Relaxed structures: Sc2InN3

In Sc2InN3, every In atom was replaced by Al, Ga or Y. Each began in the structure of Sc2InN3, and the atoms and the lattice relaxed within its symmetry.

Sc2YN3 (Immm), held on the lattice of Sc2InN3, relaxed in PBE:
{"group": "Immm", "cell": {"a": 3.25, "b": 4.583, "c": 9.675}, "sites": [["N", "2b", 0, 0.5, 0.5], ["N", "4j", 0, 0.5, 0.1761], ["Sc", "4i", 0, 0, 0.168], ["Y", "2c", 0, 0, 0.5]]}
